Relaxed structures: Pb2SnTi3O9

In Pb2SnTi3O9, every Ti atom was replaced by Zr, Nb or Hf. Each began in the structure of Pb2SnTi3O9, and the atoms and the lattice relaxed within its symmetry.

Pb2SnTi3O9 (P4/mmm), unstable to distortion according to a learned potential, relaxed in PBEsol (Quantum ESPRESSO):
{"group": "P4/mmm", "cell": {"a": 3.913, "c": 11.739}, "sites": [["O", "1c", 0.5, 0.5, 0], ["O", "2e", 0, 0.5, 0.5], ["O", "2h", 0.5, 0.5, 0.3329], ["O", "4i", 0, 0.5, 0.1649], ["Pb", "2g", 0, 0, 0.3328], ["Sn", "1a", 0, 0, 0], ["Ti", "1d", 0.5, 0.5, 0.5], ["Ti", "2h", 0.5, 0.5, 0.1656]]}

Pb2SnZr3O9 (P4/mmm), unstable to distortion according to a learned potential, relaxed in PBEsol (Quantum ESPRESSO):
{"group": "P4/mmm", "cell": {"a": 4.137, "c": 12.41}, "sites": [["O", "1c", 0.5, 0.5, 0], ["O", "2e", 0, 0.5, 0.5], ["O", "2h", 0.5, 0.5, 0.3331], ["O", "4i", 0, 0.5, 0.1658], ["Pb", "2g", 0, 0, 0.3331], ["Sn", "1a", 0, 0, 0], ["Zr", "1d", 0.5, 0.5, 0.5], ["Zr", "2h", 0.5, 0.5, 0.166]]}

Pb2SnNb3O9 (P4/mmm), unstable to distortion according to a learned potential, relaxed in PBEsol (Quantum ESPRESSO):
{"group": "P4/mmm", "cell": {"a": 4.034, "c": 12.102}, "sites": [["Nb", "1d", 0.5, 0.5, 0.5], ["Nb", "2h", 0.5, 0.5, 0.1661], ["O", "1c", 0.5, 0.5, 0], ["O", "2e", 0, 0.5, 0.5], ["O", "2h", 0.5, 0.5, 0.3334], ["O", "4i", 0, 0.5, 0.1669], ["Pb", "2g", 0, 0, 0.3317], ["Sn", "1a", 0, 0, 0]]}

Pb2SnHf3O9 (P4/mmm), unstable to distortion according to a learned potential, relaxed in PBEsol (Quantum ESPRESSO):
{"group": "P4/mmm", "cell": {"a": 4.109, "c": 12.326}, "sites": [["Hf", "1d", 0.5, 0.5, 0.5], ["Hf", "2h", 0.5, 0.5, 0.166], ["O", "1c", 0.5, 0.5, 0], ["O", "2e", 0, 0.5, 0.5], ["O", "2h", 0.5, 0.5, 0.3331], ["O", "4i", 0, 0.5, 0.1658], ["Pb", "2g", 0, 0, 0.333], ["Sn", "1a", 0, 0, 0]]}

Pb2SnHf3O9 (P4/mmm), held on the lattice of Pb2SnTi3O9, relaxed in PBEsol (Quantum ESPRESSO):
{"group": "P4/mmm", "cell": {"a": 3.913, "c": 11.74}, "sites": [["Hf", "1d", 0.5, 0.5, 0.5], ["Hf", "2h", 0.5, 0.5, 0.1661], ["O", "1c", 0.5, 0.5, 0], ["O", "2e", 0, 0.5, 0.5], ["O", "2h", 0.5, 0.5, 0.3331], ["O", "4i", 0, 0.5, 0.1653], ["Pb", "2g", 0, 0, 0.3329], ["Sn", "1a", 0, 0, 0]]}
